Relaxed structures: Nb3Si2

In Nb3Si2, one Si atom in 12 was replaced by Mn, Pt or Au. All runs used one cell of 30 atoms, in which the atoms and the lattice relaxed.

Nb3Si2 (P4/mbm), relaxed in vdW-DF3-opt1 (Quantum ESPRESSO):
{"group": "P4/mbm", "cell": {"a": 6.721, "c": 3.492}, "sites": [["Nb", "2a", 0, 0, 0], ["Nb", "4h", 0.1712, 0.6712, 0.5], ["Si", "4g", 0.128, 0.372, 0]]}

Nb3Si2 (P4/mbm), relaxed in r2SCAN+rVV10 (our DFT code):
{"group": "P4/mbm", "cell": {"a": 6.717, "c": 3.5}, "sites": [["Nb", "2a", 0, 0, 0], ["Nb", "4h", 0.1716, 0.6716, 0.5], ["Si", "4g", 0.1273, 0.3727, 0]]}

Mn substituting for Si in Nb3Si2 (P4/mbm), 1 in 12, spin-polarized, relaxed in r2SCAN (our DFT code):
{"group": "Amm2", "cell": {"a": 10.481, "b": 9.546, "c": 9.55}, "sites": [["Mn", "2a", 0, 0, 0.8719], ["Nb", "2b", 0.5, 0, 0.3277], ["Nb", "2b", 0.5, 0, 0.6735], ["Nb", "4c", 0.1663, 0, 0.3273], ["Nb", "4c", 0.1687, 0, 0.6685], ["Nb", "4d", 0, 0.2495, 0.2501], ["Nb", "4e", 0.5, 0.1711, 0.9998], ["Nb", "8f", 0.1675, 0.1739, 0.0034], ["Nb", "8f", 0.3336, 0.2492, 0.7497], ["Si", "2a", 0, 0, 0.1229], ["Si", "4c", 0.33, 0, 0.8739], ["Si", "4c", 0.3328, 0, 0.127], ["Si", "4d", 0, 0.1271, 0.5002], ["Si", "8f", 0.3343, 0.1263, 0.4995]]}

Mn substituting for Si in Nb3Si2 (P4/mbm), 1 in 12, spin-polarized, relaxed in PBEsol (our DFT code):
{"group": "Amm2", "cell": {"a": 10.425, "b": 9.47, "c": 9.468}, "sites": [["Mn", "2a", 0, 0, 0.8633], ["Nb", "2b", 0.5, 0, 0.3289], ["Nb", "2b", 0.5, 0, 0.6724], ["Nb", "4c", 0.1655, 0, 0.3266], ["Nb", "4c", 0.1671, 0, 0.6739], ["Nb", "4d", 0, 0.2456, 0.7526], ["Nb", "4e", 0.5, 0.1715, 0.0011], ["Nb", "8f", 0.1666, 0.1715, 0.0019], ["Nb", "8f", 0.3333, 0.2487, 0.7496], ["Si", "2a", 0, 0, 0.1189], ["Si", "4c", 0.3325, 0, 0.1281], ["Si", "4c", 0.3327, 0, 0.8744], ["Si", "4d", 0, 0.128, 0.4998], ["Si", "8f", 0.3328, 0.1269, 0.4994]]}

Mn substituting for Si in Nb3Si2 (P4/mbm), 1 in 12, spin-polarized, relaxed in r2SCAN+rVV10 (our DFT code):
{"group": "Amm2", "cell": {"a": 10.455, "b": 9.529, "c": 9.534}, "sites": [["Mn", "2a", 0, 0, 0.8719], ["Nb", "2b", 0.5, 0, 0.3277], ["Nb", "2b", 0.5, 0, 0.6736], ["Nb", "4c", 0.1663, 0, 0.3272], ["Nb", "4c", 0.1686, 0, 0.6688], ["Nb", "4d", 0, 0.2497, 0.2501], ["Nb", "4e", 0.5, 0.1711, 0.9999], ["Nb", "8f", 0.1674, 0.1739, 0.0032], ["Nb", "8f", 0.3336, 0.2492, 0.7498], ["Si", "2a", 0, 0, 0.1227], ["Si", "4c", 0.3301, 0, 0.8739], ["Si", "4c", 0.3328, 0, 0.127], ["Si", "4d", 0, 0.1271, 0.5002], ["Si", "8f", 0.3342, 0.1263, 0.4995]]}

Mn substituting for Si in Nb3Si2 (P4/mbm), 1 in 12, spin-polarized, relaxed in HSE06 (our DFT code) (doubtful):
{"group": "Amm2", "cell": {"a": 10.455, "b": 9.53, "c": 9.519}, "sites": [["Mn", "2a", 0, 0, 0.8716], ["Nb", "2b", 0.5, 0, 0.3276], ["Nb", "2b", 0.5, 0, 0.6736], ["Nb", "4c", 0.1665, 0, 0.3274], ["Nb", "4c", 0.1699, 0, 0.6657], ["Nb", "4d", 0, 0.2463, 0.2495], ["Nb", "4e", 0.5, 0.1711, 0.9993], ["Nb", "8f", 0.1686, 0.1761, 0.0044], ["Nb", "8f", 0.3337, 0.2497, 0.75], ["Si", "2a", 0, 0, 0.125], ["Si", "4c", 0.3291, 0, 0.8731], ["Si", "4c", 0.3331, 0, 0.1272], ["Si", "4d", 0, 0.1274, 0.501], ["Si", "8f", 0.3352, 0.1265, 0.4996]]}

Mn substituting for Si in Nb3Si2 (P4/mbm), 1 in 12, spin-polarized, relaxed in HSEsol (our DFT code) (doubtful):
{"group": "Amm2", "cell": {"a": 10.383, "b": 9.478, "c": 9.472}, "sites": [["Mn", "2a", 0, 0, 0.872], ["Nb", "2b", 0.5, 0, 0.3277], ["Nb", "2b", 0.5, 0, 0.6737], ["Nb", "4c", 0.1665, 0, 0.3274], ["Nb", "4c", 0.1695, 0, 0.6663], ["Nb", "4d", 0, 0.2469, 0.2496], ["Nb", "4e", 0.5, 0.1711, 0.9993], ["Nb", "8f", 0.1684, 0.1757, 0.0041], ["Nb", "8f", 0.3337, 0.2497, 0.75], ["Si", "2a", 0, 0, 0.1247], ["Si", "4c", 0.3291, 0, 0.8731], ["Si", "4c", 0.3331, 0, 0.1272], ["Si", "4d", 0, 0.1275, 0.5009], ["Si", "8f", 0.335, 0.1266, 0.4996]]}

Pt substituting for Si in Nb3Si2 (P4/mbm), 1 in 12, relaxed in r2SCAN (our DFT code):
{"group": "Amm2", "cell": {"a": 10.535, "b": 9.569, "c": 9.541}, "sites": [["Nb", "2b", 0.5, 0, 0.3274], ["Nb", "2b", 0.5, 0, 0.6721], ["Nb", "4c", 0.1661, 0, 0.3267], ["Nb", "4c", 0.1711, 0, 0.6654], ["Nb", "4d", 0, 0.2477, 0.2502], ["Nb", "4e", 0.5, 0.172, 0.9996], ["Nb", "8f", 0.1706, 0.1774, 0.0056], ["Nb", "8f", 0.334, 0.2486, 0.7498], ["Pt", "2a", 0, 0, 0.875], ["Si", "2a", 0, 0, 0.1239], ["Si", "4c", 0.3312, 0, 0.8737], ["Si", "4c", 0.3332, 0, 0.1271], ["Si", "4d", 0, 0.1268, 0.5006], ["Si", "8f", 0.3356, 0.1256, 0.4984]]}

Pt substituting for Si in Nb3Si2 (P4/mbm), 1 in 12, relaxed in PBEsol (our DFT code):
{"group": "Amm2", "cell": {"a": 10.446, "b": 9.522, "c": 9.502}, "sites": [["Nb", "2b", 0.5, 0, 0.3276], ["Nb", "2b", 0.5, 0, 0.6718], ["Nb", "4c", 0.1662, 0, 0.3273], ["Nb", "4c", 0.171, 0, 0.6651], ["Nb", "4d", 0, 0.248, 0.2503], ["Nb", "4e", 0.5, 0.1714, 0.9996], ["Nb", "8f", 0.1705, 0.1768, 0.0055], ["Nb", "8f", 0.3341, 0.2487, 0.7498], ["Pt", "2a", 0, 0, 0.8745], ["Si", "2a", 0, 0, 0.1244], ["Si", "4c", 0.3311, 0, 0.873], ["Si", "4c", 0.3331, 0, 0.1276], ["Si", "4d", 0, 0.1275, 0.5005], ["Si", "8f", 0.3358, 0.1264, 0.4984]]}

Pt substituting for Si in Nb3Si2 (P4/mbm), 1 in 12, relaxed in r2SCAN+rVV10 (our DFT code):
{"group": "Amm2", "cell": {"a": 10.508, "b": 9.552, "c": 9.526}, "sites": [["Nb", "2b", 0.5, 0, 0.3274], ["Nb", "2b", 0.5, 0, 0.6722], ["Nb", "4c", 0.1661, 0, 0.3268], ["Nb", "4c", 0.171, 0, 0.6655], ["Nb", "4d", 0, 0.2478, 0.2503], ["Nb", "4e", 0.5, 0.1719, 0.9996], ["Nb", "8f", 0.1706, 0.1774, 0.0055], ["Nb", "8f", 0.334, 0.2486, 0.7498], ["Pt", "2a", 0, 0, 0.875], ["Si", "2a", 0, 0, 0.1239], ["Si", "4c", 0.3312, 0, 0.8737], ["Si", "4c", 0.3331, 0, 0.127], ["Si", "4d", 0, 0.1268, 0.5005], ["Si", "8f", 0.3356, 0.1257, 0.4984]]}

Pt substituting for Si in Nb3Si2 (P4/mbm), 1 in 12, relaxed in HSE06 (our DFT code):
{"group": "Amm2", "cell": {"a": 10.505, "b": 9.529, "c": 9.496}, "sites": [["Nb", "2b", 0.5, 0, 0.3275], ["Nb", "2b", 0.5, 0, 0.6723], ["Nb", "4c", 0.1659, 0, 0.3265], ["Nb", "4c", 0.171, 0, 0.6654], ["Nb", "4d", 0, 0.2477, 0.2503], ["Nb", "4e", 0.5, 0.1723, 0.9994], ["Nb", "8f", 0.1706, 0.1777, 0.0056], ["Nb", "8f", 0.334, 0.2485, 0.7498], ["Pt", "2a", 0, 0, 0.8754], ["Si", "2a", 0, 0, 0.124], ["Si", "4c", 0.3311, 0, 0.8733], ["Si", "4c", 0.3331, 0, 0.1275], ["Si", "4d", 0, 0.1273, 0.5006], ["Si", "8f", 0.3356, 0.1259, 0.4984]]}

Pt substituting for Si in Nb3Si2 (P4/mbm), 1 in 12, relaxed in HSEsol (our DFT code):
{"group": "Amm2", "cell": {"a": 10.433, "b": 9.482, "c": 9.451}, "sites": [["Nb", "2b", 0.5, 0, 0.3275], ["Nb", "2b", 0.5, 0, 0.6723], ["Nb", "4c", 0.166, 0, 0.3266], ["Nb", "4c", 0.1709, 0, 0.6654], ["Nb", "4d", 0, 0.2479, 0.2503], ["Nb", "4e", 0.5, 0.1722, 0.9995], ["Nb", "8f", 0.1705, 0.1775, 0.0055], ["Nb", "8f", 0.334, 0.2485, 0.7498], ["Pt", "2a", 0, 0, 0.8754], ["Si", "2a", 0, 0, 0.1241], ["Si", "4c", 0.331, 0, 0.8732], ["Si", "4c", 0.3331, 0, 0.1275], ["Si", "4d", 0, 0.1273, 0.5006], ["Si", "8f", 0.3356, 0.126, 0.4984]]}

Au substituting for Si in Nb3Si2 (P4/mbm), 1 in 12, relaxed in r2SCAN (our DFT code):
{"group": "Amm2", "cell": {"a": 10.528, "b": 9.593, "c": 9.558}, "sites": [["Au", "2a", 0, 0, 0.8744], ["Nb", "2b", 0.5, 0, 0.3271], ["Nb", "2b", 0.5, 0, 0.6721], ["Nb", "4c", 0.1669, 0, 0.3274], ["Nb", "4c", 0.1719, 0, 0.663], ["Nb", "4d", 0, 0.2453, 0.2488], ["Nb", "4e", 0.5, 0.1715, 0.999], ["Nb", "8f", 0.1714, 0.1785, 0.0069], ["Nb", "8f", 0.334, 0.2491, 0.7499], ["Si", "2a", 0, 0, 0.127], ["Si", "4c", 0.3302, 0, 0.8732], ["Si", "4c", 0.3336, 0, 0.1268], ["Si", "4d", 0, 0.127, 0.5006], ["Si", "8f", 0.3364, 0.1258, 0.4986]]}

Au substituting for Si in Nb3Si2 (P4/mbm), 1 in 12, relaxed in PBEsol (our DFT code):
{"group": "Amm2", "cell": {"a": 10.438, "b": 9.545, "c": 9.518}, "sites": [["Au", "2a", 0, 0, 0.8739], ["Nb", "2b", 0.5, 0, 0.3273], ["Nb", "2b", 0.5, 0, 0.6718], ["Nb", "4c", 0.167, 0, 0.328], ["Nb", "4c", 0.1719, 0, 0.6628], ["Nb", "4d", 0, 0.2457, 0.2489], ["Nb", "4e", 0.5, 0.1709, 0.9991], ["Nb", "8f", 0.1713, 0.1778, 0.0068], ["Nb", "8f", 0.3341, 0.2491, 0.7499], ["Si", "2a", 0, 0, 0.1273], ["Si", "4c", 0.3302, 0, 0.8726], ["Si", "4c", 0.3336, 0, 0.1274], ["Si", "4d", 0, 0.1277, 0.5005], ["Si", "8f", 0.3366, 0.1265, 0.4986]]}

Au substituting for Si in Nb3Si2 (P4/mbm), 1 in 12, relaxed in vdW-DF3-opt1 (Quantum ESPRESSO):
{"group": "Amm2", "cell": {"a": 10.478, "b": 9.577, "c": 9.545}, "sites": [["Au", "2a", 0, 0, 0.8737], ["Nb", "2b", 0.5, 0, 0.3272], ["Nb", "2b", 0.5, 0, 0.6721], ["Nb", "4c", 0.167, 0, 0.3278], ["Nb", "4c", 0.1719, 0, 0.6627], ["Nb", "4d", 0, 0.2455, 0.2489], ["Nb", "4e", 0.5, 0.171, 0.999], ["Nb", "8f", 0.1712, 0.178, 0.0069], ["Nb", "8f", 0.3341, 0.2491, 0.7499], ["Si", "2a", 0, 0, 0.1276], ["Si", "4c", 0.3299, 0, 0.8725], ["Si", "4c", 0.3336, 0, 0.1275], ["Si", "4d", 0, 0.1277, 0.5005], ["Si", "8f", 0.3366, 0.1266, 0.4986]]}

Au substituting for Si in Nb3Si2 (P4/mbm), 1 in 12, relaxed in r2SCAN+rVV10 (our DFT code):
{"group": "Amm2", "cell": {"a": 10.499, "b": 9.576, "c": 9.543}, "sites": [["Au", "2a", 0, 0, 0.8744], ["Nb", "2b", 0.5, 0, 0.3271], ["Nb", "2b", 0.5, 0, 0.6722], ["Nb", "4c", 0.1669, 0, 0.3274], ["Nb", "4c", 0.1718, 0, 0.6631], ["Nb", "4d", 0, 0.2455, 0.2489], ["Nb", "4e", 0.5, 0.1715, 0.999], ["Nb", "8f", 0.1713, 0.1784, 0.0067], ["Nb", "8f", 0.334, 0.2491, 0.7499], ["Si", "2a", 0, 0, 0.127], ["Si", "4c", 0.3301, 0, 0.8732], ["Si", "4c", 0.3336, 0, 0.1268], ["Si", "4d", 0, 0.127, 0.5006], ["Si", "8f", 0.3364, 0.1258, 0.4987]]}

Au substituting for Si in Nb3Si2 (P4/mbm), 1 in 12, relaxed in HSE06 (our DFT code):
{"group": "Amm2", "cell": {"a": 10.499, "b": 9.553, "c": 9.513}, "sites": [["Au", "2a", 0, 0, 0.8746], ["Nb", "2b", 0.5, 0, 0.327], ["Nb", "2b", 0.5, 0, 0.6724], ["Nb", "4c", 0.1667, 0, 0.3271], ["Nb", "4c", 0.1719, 0, 0.663], ["Nb", "4d", 0, 0.2452, 0.2488], ["Nb", "4e", 0.5, 0.1718, 0.9988], ["Nb", "8f", 0.1713, 0.1787, 0.007], ["Nb", "8f", 0.3339, 0.2491, 0.7499], ["Si", "2a", 0, 0, 0.1274], ["Si", "4c", 0.33, 0, 0.8728], ["Si", "4c", 0.3336, 0, 0.1273], ["Si", "4d", 0, 0.1274, 0.5007], ["Si", "8f", 0.3363, 0.1261, 0.4986]]}

Au substituting for Si in Nb3Si2 (P4/mbm), 1 in 12, relaxed in HSEsol (our DFT code):
{"group": "Amm2", "cell": {"a": 10.427, "b": 9.504, "c": 9.468}, "sites": [["Au", "2a", 0, 0, 0.8747], ["Nb", "2b", 0.5, 0, 0.327], ["Nb", "2b", 0.5, 0, 0.6724], ["Nb", "4c", 0.1667, 0, 0.3272], ["Nb", "4c", 0.1717, 0, 0.6631], ["Nb", "4d", 0, 0.2455, 0.2489], ["Nb", "4e", 0.5, 0.1717, 0.9988], ["Nb", "8f", 0.1712, 0.1785, 0.0069], ["Nb", "8f", 0.3339, 0.2491, 0.7499], ["Si", "2a", 0, 0, 0.1273], ["Si", "4c", 0.33, 0, 0.8727], ["Si", "4c", 0.3335, 0, 0.1273], ["Si", "4d", 0, 0.1274, 0.5006], ["Si", "8f", 0.3363, 0.1261, 0.4987]]}
